Relaxed structures: IrRh2Zn

In IrRh2Zn, every Ir atom was replaced by Cu, Ru or Pd. Each began in the structure of IrRh2Zn, and the atoms and the lattice relaxed within its symmetry.

CuRh2Zn (I-4m2), spin-polarized, relaxed in PBEsol (our DFT code):
{"group": "I-4m2", "cell": {"a": 3.731, "c": 7.452}, "sites": [["Cu", "2b", 0, 0, 0.5], ["Rh", "2a", 0, 0, 0], ["Rh", "2d", 0, 0.5, 0.75], ["Zn", "2c", 0, 0.5, 0.25]]}

CuRh2Zn (I-4m2), spin-polarized, relaxed in LDA (VASP):
{"group": "I-4m2", "cell": {"a": 3.707, "c": 7.371}, "sites": [["Cu", "2b", 0, 0, 0.5], ["Rh", "2a", 0, 0, 0], ["Rh", "2d", 0, 0.5, 0.75], ["Zn", "2c", 0, 0.5, 0.25]]}

CuRh2Zn (I-4m2), spin-polarized, relaxed in HSE06 (our DFT code):
{"group": "I-4m2", "cell": {"a": 3.753, "c": 7.567}, "sites": [["Cu", "2b", 0, 0, 0.5], ["Rh", "2a", 0, 0, 0], ["Rh", "2d", 0, 0.5, 0.75], ["Zn", "2c", 0, 0.5, 0.25]]}

CuRh2Zn (I-4m2), spin-polarized, relaxed in HISS (our DFT code):
{"group": "I-4m2", "cell": {"a": 3.743, "c": 7.572}, "sites": [["Cu", "2b", 0, 0, 0.5], ["Rh", "2a", 0, 0, 0], ["Rh", "2d", 0, 0.5, 0.75], ["Zn", "2c", 0, 0.5, 0.25]]}

RuRh2Zn (I-4m2), relaxed in PBEsol (our DFT code):
{"group": "I-4m2", "cell": {"a": 3.731, "c": 7.681}, "sites": [["Rh", "2a", 0, 0, 0], ["Rh", "2d", 0, 0.5, 0.75], ["Ru", "2b", 0, 0, 0.5], ["Zn", "2c", 0, 0.5, 0.25]]}

RuRh2Zn (I-4m2), relaxed in LDA (VASP):
{"group": "I-4m2", "cell": {"a": 3.704, "c": 7.631}, "sites": [["Rh", "2a", 0, 0, 0], ["Rh", "2d", 0, 0.5, 0.75], ["Ru", "2b", 0, 0, 0.5], ["Zn", "2c", 0, 0.5, 0.25]]}

RuRh2Zn (I-4m2), relaxed in HSE06 (our DFT code):
{"group": "I-4m2", "cell": {"a": 3.734, "c": 7.708}, "sites": [["Rh", "2a", 0, 0, 0], ["Rh", "2d", 0, 0.5, 0.75], ["Ru", "2b", 0, 0, 0.5], ["Zn", "2c", 0, 0.5, 0.25]]}

RuRh2Zn (I-4m2), relaxed in HISS (our DFT code):
{"group": "I-4m2", "cell": {"a": 3.719, "c": 7.711}, "sites": [["Rh", "2a", 0, 0, 0], ["Rh", "2d", 0, 0.5, 0.75], ["Ru", "2b", 0, 0, 0.5], ["Zn", "2c", 0, 0.5, 0.25]]}

PdRh2Zn (I-4m2), relaxed in PBEsol (our DFT code):
{"group": "I-4m2", "cell": {"a": 3.803, "c": 7.548}, "sites": [["Pd", "2b", 0, 0, 0.5], ["Rh", "2a", 0, 0, 0], ["Rh", "2d", 0, 0.5, 0.75], ["Zn", "2c", 0, 0.5, 0.25]]}

PdRh2Zn (I-4m2), relaxed in LDA (VASP):
{"group": "I-4m2", "cell": {"a": 3.775, "c": 7.491}, "sites": [["Pd", "2b", 0, 0, 0.5], ["Rh", "2a", 0, 0, 0], ["Rh", "2d", 0, 0.5, 0.75], ["Zn", "2c", 0, 0.5, 0.25]]}

PdRh2Zn (I-4m2), relaxed in SCAN+rVV10 (VASP):
{"group": "I-4m2", "cell": {"a": 3.801, "c": 7.537}, "sites": [["Pd", "2b", 0, 0, 0.5], ["Rh", "2a", 0, 0, 0], ["Rh", "2d", 0, 0.5, 0.75], ["Zn", "2c", 0, 0.5, 0.25]]}

PdRh2Zn (I-4m2), relaxed in HSE06 (our DFT code):
{"group": "I-4m2", "cell": {"a": 3.829, "c": 7.556}, "sites": [["Pd", "2b", 0, 0, 0.5], ["Rh", "2a", 0, 0, 0], ["Rh", "2d", 0, 0.5, 0.75], ["Zn", "2c", 0, 0.5, 0.25]]}

PdRh2Zn (I-4m2), relaxed in HISS (our DFT code):
{"group": "I-4m2", "cell": {"a": 3.823, "c": 7.525}, "sites": [["Pd", "2b", 0, 0, 0.5], ["Rh", "2a", 0, 0, 0], ["Rh", "2d", 0, 0.5, 0.75], ["Zn", "2c", 0, 0.5, 0.25]]}

CuRh2Zn (I-4m2), held on the lattice of IrRh2Zn, spin-polarized, relaxed in r2SCAN (our DFT code):
{"group": "I-4m2", "cell": {"a": 3.81, "c": 7.557}, "sites": [["Cu", "2b", 0, 0, 0.5], ["Rh", "2a", 0, 0, 0], ["Rh", "2d", 0, 0.5, 0.75], ["Zn", "2c", 0, 0.5, 0.25]]}

CuRh2Zn (I-4m2), held on the lattice of IrRh2Zn, spin-polarized, relaxed in PBEsol (our DFT code):
{"group": "I-4m2", "cell": {"a": 3.79, "c": 7.532}, "sites": [["Cu", "2b", 0, 0, 0.5], ["Rh", "2a", 0, 0, 0], ["Rh", "2d", 0, 0.5, 0.75], ["Zn", "2c", 0, 0.5, 0.25]]}

CuRh2Zn (I-4m2), held on the lattice of IrRh2Zn, spin-polarized, relaxed in LDA (VASP):
{"group": "I-4m2", "cell": {"a": 3.77, "c": 7.484}, "sites": [["Cu", "2b", 0, 0, 0.5], ["Rh", "2a", 0, 0, 0], ["Rh", "2d", 0, 0.5, 0.75], ["Zn", "2c", 0, 0.5, 0.25]]}

CuRh2Zn (I-4m2), held on the lattice of IrRh2Zn, spin-polarized, relaxed in HSE06 (our DFT code):
{"group": "I-4m2", "cell": {"a": 3.816, "c": 7.473}, "sites": [["Cu", "2b", 0, 0, 0.5], ["Rh", "2a", 0, 0, 0], ["Rh", "2d", 0, 0.5, 0.75], ["Zn", "2c", 0, 0.5, 0.25]]}

CuRh2Zn (I-4m2), held on the lattice of IrRh2Zn, spin-polarized, relaxed in HISS (our DFT code):
{"group": "I-4m2", "cell": {"a": 3.808, "c": 7.426}, "sites": [["Cu", "2b", 0, 0, 0.5], ["Rh", "2a", 0, 0, 0], ["Rh", "2d", 0, 0.5, 0.75], ["Zn", "2c", 0, 0.5, 0.25]]}
